Computed properties of Mo3Ge2Si4 (Fmm2)

Mo3Ge2Si4 was derived from W3Ge2Si4 (Fmm2; itself made from WSi2 by substitution) by replacing W by Mo.

Method
VASP relaxed the cell in r2SCAN, with PBE PAW potentials (Si, Ge_d, Mo_sv), a 500 eV cutoff, Gaussian smearing of 0.1 eV. A copy was also relaxed with PBEsol (GPAW) and the machine-learned potential MACE-MPA-0.

Computing times, on virtual CPUs of a shared server
Method | k-points | One run
r2SCAN (VASP) | 8×8×8 | not given
r2SCAN (GPAW) | 8×8×8 | 15 min on 8 CPUs
PBEsol (GPAW) | 8×8×8 | 4 min on 8 CPUs
MACE-MPA-0 | n/a | under 1 s on 1 CPU
One run is the wall time to compute the 9-atom cell from scratch, at fixed geometry with those k-points, plus any analysis of its bands, orbitals and charges, which differs between methods.

The density of states is a broadened average over interpolated bands, and can be 20% or more from the value at the Fermi level itself.

Structure
The crystal is orthorhombic (Fmm2). Its primitive cell in extended XYZ format, in Å:
9
Lattice="-4.5883 0 0 -2.2942 0 3.9716 2.2942 6.8807 0" pbc="T T T"
Si -2.294 0 1.287
Si -4.588 0 2.68
Si 0 2.259 1.293
Si -2.294 4.622 1.293
Ge -2.294 2.299 2.657
Ge -4.588 4.581 2.657
Mo -4.588 0 0.029
Mo -2.294 2.277 0.01
Mo 0 4.603 0.01

Stability
At 0 K, MACE-MPA-0 finds no imaginary vibration in a supercell of 72 atoms.

Properties
Method | Formation energy (eV/atom) | Volume per atom (Å³) | Bulk modulus (GPa) | Density of states at E_F (states/eV per atom)
r2SCAN | −0.319 | 13.93 | n/a | 0.08
PBEsol | −0.463 | 13.82 | n/a | 0.11
MACE-MPA-0 | −0.369 | 14.13 | 213 | n/a

It has no band gap in r2SCAN, and the states at the Fermi level are mainly Mo d.